Tetragonal ErLuV2O8 from first principles

ErLuV2O8 was built from LuVO4 (I41/a) by replacing 50% of the Lu by In in an ordered pattern, then replacing In by Er.

The geometry is from PBEsol (our DFT code, 420 eV cutoff) under symmetry constraints. Values from the hybrid HSE06 (our DFT code) follow a separate relaxation.

Computing times, on virtual CPUs of a shared AMD EPYC server
Method | k-points | One run
PBEsol (our DFT code) | 6×6×6 | 80 s on 4 CPUs
r2SCAN (our DFT code) | 6×6×6 | 89 s on 4 CPUs
DD-RSH-CAM (VASP) | 3×3×3 | not given
HSE06 (our DFT code) | 3×3×3 | 2.3 min on 8 CPUs
One run is the wall time to compute the 12-atom cell from scratch, at fixed geometry with those k-points, plus any analysis of its bands, orbitals and charges, which differs between methods. One run of DD-RSH-CAM (VASP) leaves out the run for its permittivity. Semilocal runs correct the energies, forces and stresses of HSE06 (our DFT code) for a coarse k-mesh, and a single run's time leaves them out.

PBEsol: Without U the 4f levels lie too near the Fermi level. HSE06: An open 4f shell can settle in one of several states, which need not be the lowest. The HSE06 k-mesh is coarse, which can put its gap about 0.05 eV off. The spins were started parallel, and another order may lie lower.

Band gap (eV): PBEsol gives 0.64, HSE06 gives 4.38
Formation energy (eV/atom): PBEsol gives −2.983
Spin moment per atom (μB): PBEsol gives 0.25, HSE06 gives 0.25
Volume per atom (Å³): PBEsol gives 11.32, HSE06 gives 11.51

In PBEsol the valence edge is mainly Er f; the conduction edge is mainly Er f.

A sample of this composition has been made, with a cell that fits I41/amd (Hreb et al., 2023).

At 0 K, the machine-learned potential PET-OMat-S finds no imaginary vibration in a supercell of 48 atoms.

The crystal is tetragonal (I-4). Its primitive cell in POSCAR format:
ErLuV2O8
1.0
-4.9727 0 0
0 4.9727 0
2.4864 -2.4864 -5.4911
O V Er Lu
8 2 1 1
Direct
0.4303 0.8369 0.1622
0.3148 0.4121 0.3345
0.5879 0.9803 0.6655
0.1631 0.268 0.8378
0.732 0.3253 0.1622
0.0197 0.9223 0.3345
0.0777 0.6852 0.6655
0.6747 0.5697 0.8378
0.25 0.75 0.5
0.5 0.5 0
0.75 0.25 0.5
0 0 0